Relaxed structures: La2CuO4

In La2CuO4, one Cu atom in 4 was replaced by Cr or Fe. All runs used one cell of 28 atoms, in which the atoms and the lattice relaxed.

Cr substituting for Cu in La2CuO4 (Cmce), 1 in 4, spin-polarized, relaxed in r2SCAN:
28
Lattice="-2.6893 -6.4213 0.0111 -5.3877 0.0133 -5.5669 5.4013 0.0005 -5.5798" pbc="T T T"
O -1.313 -6.208 -9.737
O -2.586 -2.449 -8.691
La -0.063 -1.83 -8.421
La -2.718 -4.7 -8.236
O 0.051 -4.322 -8.088
O -4.052 -0.116 -6.985
O -1.356 -0.139 -6.953
O 1.34 -0.15 -7.006
O 2.666 -4.001 -6.01
O -2.706 -3.992 -5.862
La 0.047 -4.67 -5.607
La -5.377 -4.644 -5.645
Cu 0.007 0.007 -5.573
La 2.701 -1.764 -5.49
La -2.723 -1.737 -5.529
O 0.03 -2.416 -5.273
O -5.342 -2.406 -5.126
O -1.32 -6.269 -4.183
O 1.376 -6.291 -4.151
O -4.016 -6.258 -4.13
O -2.727 -2.086 -3.047
La 0.042 -1.707 -2.899
Cr -2.694 0.007 -2.783
Cu 2.701 0 -2.79
La -2.613 -4.578 -2.715
O -0.089 -3.959 -2.444
O -1.363 -0.2 -1.399
Cu 0 0 0

Cr substituting for Cu in La2CuO4 (Cmce), 1 in 4, spin-polarized, relaxed in PBEsol:
28
Lattice="-2.6568 -6.3653 0.0053 -5.325 0.0092 -5.5432 5.3386 -0.0056 -5.5562" pbc="T T T"
O -1.294 -6.168 -9.707
O -2.549 -2.434 -8.676
La -0.065 -1.822 -8.397
La -2.674 -4.669 -8.202
O 0.028 -4.292 -8.054
O 1.316 -0.186 -6.988
O -1.355 -0.142 -6.934
O 2.599 -3.971 -5.989
O -2.661 -3.966 -5.861
La -5.299 -4.612 -5.627
La 0.049 -4.635 -5.599
La -2.692 -1.727 -5.495
La 2.656 -1.749 -5.467
Cu 0.007 0.002 -5.55
O 0.018 -2.396 -5.233
O -5.243 -2.39 -5.105
O -1.288 -6.22 -4.16
O 1.359 -6.255 -4.124
O -3.959 -6.176 -4.107
O -2.671 -2.069 -3.04
La 0.031 -1.693 -2.892
Cr -2.662 0.005 -2.772
Cu 2.669 -0.003 -2.778
La -2.578 -4.539 -2.697
O -0.094 -3.927 -2.418
O -1.35 -0.194 -1.387
O 1.323 -0.116 -1.427
Cu 0 0 0

Fe substituting for Cu in La2CuO4 (Cmce), 1 in 4, spin-polarized, relaxed in r2SCAN:
28
Lattice="-2.6705 -6.4957 0.0054 -5.3449 0.006 -5.5533 5.3479 0.0016 -5.5561" pbc="T T T"
O -1.325 -6.317 -9.73
O -2.622 -2.45 -8.65
La -0.019 -1.838 -8.401
La -2.674 -4.724 -8.231
O 0.03 -4.215 -8.022
O -4.013 -0.132 -6.964
O -1.341 -0.137 -6.955
O 1.336 -0.162 -6.94
O -2.665 -4.056 -5.872
O 2.658 -4.052 -5.938
La -5.346 -4.694 -5.65
La 0.016 -4.699 -5.583
Cu 0.001 0.004 -5.555
La -2.683 -1.789 -5.521
La 2.678 -1.794 -5.454
O -5.326 -2.436 -5.166
O -0.002 -2.432 -5.232
O -4.003 -6.326 -4.164
O -1.326 -6.352 -4.149
O 1.345 -6.356 -4.14
O -2.697 -2.273 -3.082
La 0.007 -1.764 -2.873
Fe -2.672 0.003 -2.777
Cu 2.674 0.001 -2.778
La -2.649 -4.651 -2.703
O -0.046 -4.038 -2.455
O -1.343 -0.171 -1.374
Cu 0 0 0

Fe substituting for Cu in La2CuO4 (Cmce), 1 in 4, spin-polarized, relaxed in PBEsol:
28
Lattice="-2.6389 -6.4407 -0.003 -5.2796 -0.002 -5.531 5.2833 -0.005 -5.5346" pbc="T T T"
O -1.288 -6.27 -9.659
O -2.601 -2.448 -8.639
La -0.034 -1.832 -8.378
La -2.66 -4.702 -8.198
O 0.02 -4.175 -7.975
O 1.339 -0.19 -6.955
O -1.324 -0.154 -6.919
O -3.965 -0.133 -6.929
O -2.631 -4.035 -5.867
O 2.622 -4.028 -5.921
La -5.281 -4.667 -5.637
La 0.017 -4.665 -5.576
La -2.652 -1.782 -5.492
Cu 0.002 -0.003 -5.533
La 2.646 -1.781 -5.432
O -0.004 -2.413 -5.202
O -5.258 -2.42 -5.147
O -3.974 -6.258 -4.114
O -1.311 -6.294 -4.15
O 1.33 -6.315 -4.139
O -2.655 -2.273 -3.094
La 0.025 -1.746 -2.871
Fe -2.64 -0.001 -2.766
Cu 2.642 -0.002 -2.767
La -2.601 -4.616 -2.691
O -0.034 -4 -2.43
O -1.347 -0.178 -1.41
Cu 0 0 0
